Crystal record: CoCu3Au4In4 (P2/m)

This crystal was derived from NiAuIn (Imma) by replacing Ni by Cu, then replacing 25% of the Cu by Co in an ordered pattern.

r2SCAN: meta-GGA DFT (VASP), gave the structure
PBEsol: plane-wave DFT (VASP), relaxed for itself
PET-OMat-S: machine-learned potential, relaxed for itself

Computing times, on virtual CPUs of a shared Intel Xeon server
Method | k-points | One run
r2SCAN (VASP) | 6×6×5 | not given
PBEsol (VASP) | 6×6×5 | not given
PET-OMat-S | n/a | under 1 s on 1 CPU
PBEsol+DMFT (w2dynamics) | 6×6×6 | 14 min on 16 CPUs
One run is the wall time to compute the 12-atom cell from scratch, at fixed geometry with those k-points, plus any analysis of its bands, orbitals and charges, which differs between methods. DMFT's k-points and times are for primitive cells, which can have fewer atoms, and one run covers its bands and all the iterations of its loop.

The properties listed below are for a state with no moment on Co. The density of states is a broadened average over interpolated bands, and can be 20% or more from the value at the Fermi level itself.

{"space_group": "P2/m (No. 10)", "abc_angstrom": [5.573, 6.728, 6.041], "angles": [90, 91.47, 90], "sites": [["Co", "1c", 0, 0, 0.5], ["Cu", "1e", 0.5, 0.5, 0], ["Cu", "1b", 0, 0.5, 0], ["Cu", "1g", 0.5, 0, 0.5], ["In", "4o", 0.2441, 0.2471, 0.7461], ["Au", "4o", 0.253, 0.2475, 0.2482]]}

Formation energy (eV/atom): r2SCAN gives −0.057, PBEsol gives −0.038, PET-OMat-S gives −0.052
Volume per atom (Å³): r2SCAN gives 18.87, PBEsol gives 18.44, PET-OMat-S gives 19.43
Bulk modulus (GPa): PET-OMat-S gives 86
Density of states within 0.4 eV of E_F (states/eV per atom): r2SCAN gives 0.37, PBEsol gives 0.39

It has no band gap in r2SCAN. Dynamical mean-field theory (PBEsol+DMFT in w2dynamics; U = 7.3 eV and J = 0.88 eV on Co d) describes the paramagnet at 600 K. Such results depend on U and J. The paramagnet is a Fermi liquid. It has a mass enhancement of 1.2 and no large unscreened d moment.

At 0 K, PET-OMat-S finds a vibration that is very soft or unstable. Its r2SCAN energy of mixing from CuAuIn and CoAuIn in the Imma structure is +7 meV/atom.